CuInSn2O6 (R3)

This crystal was derived from CuAlSn2O6 (R3; itself made from CdSnO3 by substitution) by replacing Al by In.

PBE: plane-wave DFT (VASP), gave the structure
MACE-MPA-0: machine-learned potential, relaxed for itself

Computing times, on virtual CPUs of a shared server
Method | k-points | One run
PBE (VASP) | 7×7×7 | not given
r2SCAN (GPAW) | 7×7×7 | 6.7 min on 8 CPUs
MACE-MPA-0 | n/a | under 1 s on 1 CPU
One run is the wall time to compute the 10-atom cell from scratch, at fixed geometry with those k-points, plus any analysis of its bands, orbitals and charges, which differs between methods.

Property | PBE | MACE-MPA-0
Formation energy (eV/atom) | −1.349 | −1.497
Volume per atom (Å³) | 12.96 | 12.79
Bulk modulus (GPa) | n/a | 112

It has no band gap in PBE.

At 0 K, MACE-MPA-0 finds no imaginary vibration in a supercell of 80 atoms.

{"space_group": "R3 (No. 146, hexagonal axes)", "abc_angstrom": [5.472, 5.472, 14.994], "angles": [90, 90, 120], "sites": [["O", "9b", 0.3584, 0.3103, 0.0828], ["O", "9b", 0.3159, 0.0076, 0.2377], ["In", "3a", 0, 0, 0.6389], ["Cu", "3a", 0, 0, 0.4026], ["Sn", "3a", 0, 0, 0.152], ["Sn", "3a", 0, 0, 0.8447]]}

In has 6 O at 2.17 to 2.32 Å; Cu has 3 O at 2.03 Å; Sn has 6 O at 2.06 to 2.17 Å.